Relaxed structures: W2MoGe2Si4

In W2MoGe2Si4, one Ge atom in 6 (next to 1 Mo, 5 Si and 4 W) was replaced by Al, Ga or Sb. All runs used one cell of 27 atoms, in which the atoms and the lattice relaxed.

Al substituting for Ge (next to 1 Mo, 5 Si and 4 W) in W2MoGe2Si4 (Cm), 1 in 6, relaxed in PBE (VASP):
27
Lattice="1.2791 4.8872 6.1962 -1.2791 4.8872 -6.1962 -5.0518 0 6.2402" pbc="T T T"
Ge -2.963 4.888 -4.109
Si -0.439 4.889 -2.057
Mo -2.512 6.516 -2.052
Si -0.434 1.629 -2.041
Mo -2.519 3.251 -2.04
Ge -4.216 3.273 0.032
W -0.034 3.274 -0.009
Si -2.089 4.907 -0.047
Al -4.205 6.516 0.023
W -0.005 6.516 -0.01
Si -5.877 3.255 2.129
Ge -1.684 3.257 2.087
Si -5.837 6.516 2.074
Ge -1.7 6.516 2.079
W -3.826 4.871 2.159
Si -3.383 0.022 4.15
Si -3.383 3.236 4.15
Si 0.84 3.256 4.139
Si -3.393 6.516 4.139
Mo -1.239 4.894 4.156
Si -0.81 3.238 6.149
Ge -2.937 4.872 6.229
W 1.245 4.872 6.188
Si -0.799 6.516 6.161
Si -4.598 4.891 8.325
W -2.557 6.516 8.327
W -2.547 3.274 8.355

Ga substituting for Ge (next to 1 Mo, 5 Si and 4 W) in W2MoGe2Si4 (Cm), 1 in 6, relaxed in PBE (VASP):
27
Lattice="1.2802 4.89 6.1983 -1.2802 4.89 -6.1983 -5.0529 0 6.2418" pbc="T T T"
Ge -2.965 4.891 -4.111
Si -0.441 4.892 -2.058
Mo -2.506 6.52 -2.058
Si -0.435 1.63 -2.042
Mo -2.522 3.255 -2.04
Ge -4.218 3.274 0.033
W -0.034 3.276 -0.011
Si -2.084 4.903 -0.045
Ga -4.204 6.52 0.019
W -0.008 6.52 -0.009
Si -5.877 3.257 2.128
Ge -1.684 3.259 2.087
Si -5.847 6.52 2.088
Ge -1.701 6.52 2.082
W -3.827 4.874 2.159
Si -3.388 3.246 4.146
Si 0.84 3.258 4.141
Si -3.392 6.52 4.139
Mo -1.241 4.895 4.159
Si -0.803 3.247 6.153
Ge -2.938 4.876 6.232
W 1.246 4.874 6.188
Si -0.796 6.52 6.161
Si -4.597 4.893 8.326
W -2.556 6.52 8.333
W -2.547 3.276 8.357
Si -2.108 4.904 10.344

Sb substituting for Ge (next to 1 Mo, 5 Si and 4 W) in W2MoGe2Si4 (Cm), 1 in 6, relaxed in PBE (VASP):
27
Lattice="1.2929 4.9299 6.2337 -1.2929 4.9299 -6.2337 -5.0842 0 6.2735" pbc="T T T"
Si -0.856 6.573 -4.095
Mo -2.546 3.285 -2.05
Si -0.446 4.93 -2.062
Mo -2.51 6.573 -2.078
W -0.032 3.299 -0.01
Si -2.027 4.894 -0.049
Sb -4.225 6.573 0.006
W -0.012 6.573 -0.004
Si -2.027 8.252 -0.049
Si -5.917 3.281 2.133
Ge -1.705 3.287 2.102
Ge -1.694 6.573 2.111
W -3.867 4.921 2.172
Si -3.435 3.329 4.111
Si 0.847 3.286 4.172
Mo -1.253 4.932 4.183
Si -3.413 6.573 4.16
Si 0.832 6.573 4.165
W 1.261 4.918 6.224
Si -0.79 6.573 6.189
Ge -2.955 4.943 6.269
Ge -2.955 8.203 6.269
Ge -0.412 4.93 8.336
W -2.574 3.296 8.406
Si -4.624 4.935 8.367
W -2.571 6.573 8.388
Si -2.142 4.887 10.344
